Relaxed structures: RhCu2Al3

In RhCu2Al3, one Al atom in 12 (next to 6 Al, 4 Cu and 4 Rh) was replaced by Si, Ge or Pb. All runs used one cell of 24 atoms, in which the atoms and the lattice relaxed.

RhCu2Al3 (P4/mmm), relaxed in r2SCAN+SOC:
{"group": "P4/mmm", "cell": {"a": 3.014, "c": 8.62}, "sites": [["Al", "1d", 0.5, 0.5, 0.5], ["Al", "2h", 0.5, 0.5, 0.1666], ["Cu", "2g", 0, 0, 0.3345], ["Rh", "1a", 0, 0, 0]]}

RhCu2Al3 (P4/mmm), relaxed in HSE06:
{"group": "P4/mmm", "cell": {"a": 3.027, "c": 8.654}, "sites": [["Al", "1d", 0.5, 0.5, 0.5], ["Al", "2h", 0.5, 0.5, 0.1635], ["Cu", "2g", 0, 0, 0.3329], ["Rh", "1a", 0, 0, 0]]}

Si substituting for Al (next to 6 Al, 4 Cu and 4 Rh) in RhCu2Al3 (P4/mmm), 1 in 12, relaxed in r2SCAN:
{"group": "I4mm", "cell": {"a": 6.034, "c": 17.144}, "sites": [["Al", "2a", 0, 0, 0.1659], ["Al", "2a", 0, 0, 0.5025], ["Al", "2a", 0, 0, 0.6673], ["Al", "2a", 0, 0, 0.8343], ["Al", "2a", 0, 0, 0.9969], ["Al", "4b", 0, 0.5, 0.167], ["Al", "4b", 0, 0.5, 0.3338], ["Al", "4b", 0, 0.5, 0.4996], ["Cu", "8c", 0.2404, 0.2404, 0.4162], ["Cu", "8c", 0.2469, 0.2469, 0.0824], ["Rh", "8c", 0.2466, 0.2466, 0.252], ["Si", "2a", 0, 0, 0.3304]]}

Si substituting for Al (next to 6 Al, 4 Cu and 4 Rh) in RhCu2Al3 (P4/mmm), 1 in 12, relaxed in PBEsol:
{"group": "I4mm", "cell": {"a": 6.042, "c": 17.051}, "sites": [["Al", "2a", 0, 0, 0.1658], ["Al", "2a", 0, 0, 0.5029], ["Al", "2a", 0, 0, 0.6673], ["Al", "2a", 0, 0, 0.8345], ["Al", "2a", 0, 0, 0.9965], ["Al", "4b", 0, 0.5, 0.1669], ["Al", "4b", 0, 0.5, 0.334], ["Al", "4b", 0, 0.5, 0.4996], ["Cu", "8c", 0.2394, 0.2394, 0.4162], ["Cu", "8c", 0.2465, 0.2465, 0.0824], ["Rh", "8c", 0.2465, 0.2465, 0.2519], ["Si", "2a", 0, 0, 0.3301]]}

Si substituting for Al (next to 6 Al, 4 Cu and 4 Rh) in RhCu2Al3 (P4/mmm), 1 in 12, relaxed in r2SCAN+SOC:
{"group": "I4mm", "cell": {"a": 6.034, "c": 17.142}, "sites": [["Al", "2a", 0, 0, 0.1658], ["Al", "2a", 0, 0, 0.5024], ["Al", "2a", 0, 0, 0.6673], ["Al", "2a", 0, 0, 0.8343], ["Al", "2a", 0, 0, 0.9969], ["Al", "4b", 0, 0.5, 0.1669], ["Al", "4b", 0, 0.5, 0.3338], ["Al", "4b", 0, 0.5, 0.4996], ["Cu", "8c", 0.2405, 0.2405, 0.4162], ["Cu", "8c", 0.2471, 0.2471, 0.0823], ["Rh", "8c", 0.2465, 0.2465, 0.252], ["Si", "2a", 0, 0, 0.3304]]}

Si substituting for Al (next to 6 Al, 4 Cu and 4 Rh) in RhCu2Al3 (P4/mmm), 1 in 12, relaxed in HSE06:
{"group": "I4mm", "cell": {"a": 6.073, "c": 17.158}, "sites": [["Al", "2a", 0, 0, 0.1672], ["Al", "2a", 0, 0, 0.5022], ["Al", "2a", 0, 0, 0.6689], ["Al", "2a", 0, 0, 0.8329], ["Al", "2a", 0, 0, 0.997], ["Al", "4b", 0, 0.5, 0.1685], ["Al", "4b", 0, 0.5, 0.3324], ["Al", "4b", 0, 0.5, 0.4996], ["Cu", "8c", 0.2407, 0.2407, 0.4155], ["Cu", "8c", 0.2473, 0.2473, 0.0831], ["Rh", "8c", 0.2463, 0.2463, 0.252], ["Si", "2a", 0, 0, 0.3283]]}

Ge substituting for Al (next to 6 Al, 4 Cu and 4 Rh) in RhCu2Al3 (P4/mmm), 1 in 12, relaxed in r2SCAN:
{"group": "I4mm", "cell": {"a": 6.066, "c": 17.135}, "sites": [["Al", "2a", 0, 0, 0.0016], ["Al", "2a", 0, 0, 0.1651], ["Al", "2a", 0, 0, 0.4984], ["Al", "2a", 0, 0, 0.6677], ["Al", "2a", 0, 0, 0.8315], ["Al", "4b", 0, 0.5, 0.1666], ["Al", "4b", 0, 0.5, 0.3329], ["Al", "4b", 0, 0.5, 0.4997], ["Cu", "8c", 0.2436, 0.2436, 0.9179], ["Cu", "8c", 0.2472, 0.2472, 0.582], ["Ge", "2a", 0, 0, 0.3366], ["Rh", "8c", 0.2484, 0.2484, 0.2503]]}

Ge substituting for Al (next to 6 Al, 4 Cu and 4 Rh) in RhCu2Al3 (P4/mmm), 1 in 12, relaxed in PBEsol:
{"group": "I4mm", "cell": {"a": 6.074, "c": 17.038}, "sites": [["Al", "2a", 0, 0, 0.0021], ["Al", "2a", 0, 0, 0.1651], ["Al", "2a", 0, 0, 0.4977], ["Al", "2a", 0, 0, 0.6677], ["Al", "2a", 0, 0, 0.8314], ["Al", "4b", 0, 0.5, 0.1666], ["Al", "4b", 0, 0.5, 0.3331], ["Al", "4b", 0, 0.5, 0.4996], ["Cu", "8c", 0.2422, 0.2422, 0.918], ["Cu", "8c", 0.2463, 0.2463, 0.582], ["Ge", "2a", 0, 0, 0.3367], ["Rh", "8c", 0.2484, 0.2484, 0.2502]]}

Ge substituting for Al (next to 6 Al, 4 Cu and 4 Rh) in RhCu2Al3 (P4/mmm), 1 in 12, relaxed in r2SCAN+SOC:
{"group": "I4mm", "cell": {"a": 6.066, "c": 17.139}, "sites": [["Al", "2a", 0, 0, 0.0016], ["Al", "2a", 0, 0, 0.1651], ["Al", "2a", 0, 0, 0.4984], ["Al", "2a", 0, 0, 0.6677], ["Al", "2a", 0, 0, 0.8315], ["Al", "4b", 0, 0.5, 0.1666], ["Al", "4b", 0, 0.5, 0.333], ["Al", "4b", 0, 0.5, 0.4997], ["Cu", "8c", 0.2435, 0.2435, 0.9179], ["Cu", "8c", 0.2472, 0.2472, 0.582], ["Ge", "2a", 0, 0, 0.3366], ["Rh", "8c", 0.2483, 0.2483, 0.2503]]}

Ge substituting for Al (next to 6 Al, 4 Cu and 4 Rh) in RhCu2Al3 (P4/mmm), 1 in 12, relaxed in HSE06:
{"group": "I4mm", "cell": {"a": 6.103, "c": 17.164}, "sites": [["Al", "2a", 0, 0, 0.0026], ["Al", "2a", 0, 0, 0.167], ["Al", "2a", 0, 0, 0.4969], ["Al", "2a", 0, 0, 0.6694], ["Al", "2a", 0, 0, 0.8297], ["Al", "4b", 0, 0.5, 0.1681], ["Al", "4b", 0, 0.5, 0.3314], ["Al", "4b", 0, 0.5, 0.4996], ["Cu", "8c", 0.2411, 0.2411, 0.9172], ["Cu", "8c", 0.2458, 0.2458, 0.5826], ["Ge", "2a", 0, 0, 0.3355], ["Rh", "8c", 0.2484, 0.2484, 0.2504]]}

Pb substituting for Al (next to 6 Al, 4 Cu and 4 Rh) in RhCu2Al3 (P4/mmm), 1 in 12, relaxed in r2SCAN:
{"group": "I4mm", "cell": {"a": 6.121, "c": 17.457}, "sites": [["Al", "2a", 0, 0, 0.0113], ["Al", "2a", 0, 0, 0.1657], ["Al", "2a", 0, 0, 0.5026], ["Al", "2a", 0, 0, "2/3"], ["Al", "2a", 0, 0, 0.8249], ["Al", "4b", 0, 0.5, 0.1657], ["Al", "4b", 0, 0.5, 0.3306], ["Al", "4b", 0, 0.5, 0.499], ["Cu", "8c", 0.2181, 0.2181, 0.9209], ["Cu", "8c", 0.2431, 0.2431, 0.5819], ["Pb", "2a", 0, 0, 0.3453], ["Rh", "8c", 0.2472, 0.2472, 0.7455]]}

Pb substituting for Al (next to 6 Al, 4 Cu and 4 Rh) in RhCu2Al3 (P4/mmm), 1 in 12, relaxed in PBEsol:
{"group": "I4mm", "cell": {"a": 6.129, "c": 17.344}, "sites": [["Al", "2a", 0, 0, 0.0119], ["Al", "2a", 0, 0, 0.1661], ["Al", "2a", 0, 0, 0.5025], ["Al", "2a", 0, 0, 0.6665], ["Al", "2a", 0, 0, 0.8247], ["Al", "4b", 0, 0.5, 0.1656], ["Al", "4b", 0, 0.5, 0.3309], ["Al", "4b", 0, 0.5, 0.4988], ["Cu", "8c", 0.2171, 0.2171, 0.9207], ["Cu", "8c", 0.2425, 0.2425, 0.5819], ["Pb", "2a", 0, 0, 0.3454], ["Rh", "8c", 0.2471, 0.2471, 0.7455]]}

Pb substituting for Al (next to 6 Al, 4 Cu and 4 Rh) in RhCu2Al3 (P4/mmm), 1 in 12, relaxed in r2SCAN+SOC:
{"group": "I4mm", "cell": {"a": 6.12, "c": 17.447}, "sites": [["Al", "2a", 0, 0, 0.0112], ["Al", "2a", 0, 0, 0.1655], ["Al", "2a", 0, 0, 0.5024], ["Al", "2a", 0, 0, 0.6667], ["Al", "2a", 0, 0, 0.825], ["Al", "4b", 0, 0.5, 0.1656], ["Al", "4b", 0, 0.5, 0.3307], ["Al", "4b", 0, 0.5, 0.499], ["Cu", "8c", 0.2184, 0.2184, 0.9208], ["Cu", "8c", 0.243, 0.243, 0.5818], ["Pb", "2a", 0, 0, 0.3454], ["Rh", "8c", 0.2474, 0.2474, 0.7456]]}

Pb substituting for Al (next to 6 Al, 4 Cu and 4 Rh) in RhCu2Al3 (P4/mmm), 1 in 12, relaxed in HSE06:
{"group": "I4mm", "cell": {"a": 6.172, "c": 17.404}, "sites": [["Al", "2a", 0, 0, 0.0113], ["Al", "2a", 0, 0, 0.1679], ["Al", "2a", 0, 0, 0.5023], ["Al", "2a", 0, 0, 0.6682], ["Al", "2a", 0, 0, 0.8232], ["Al", "4b", 0, 0.5, 0.1675], ["Al", "4b", 0, 0.5, 0.329], ["Al", "4b", 0, 0.5, 0.4988], ["Cu", "8c", 0.2175, 0.2175, 0.9194], ["Cu", "8c", 0.2429, 0.2429, 0.5826], ["Pb", "2a", 0, 0, 0.3445], ["Rh", "8c", 0.2467, 0.2467, 0.7459]]}
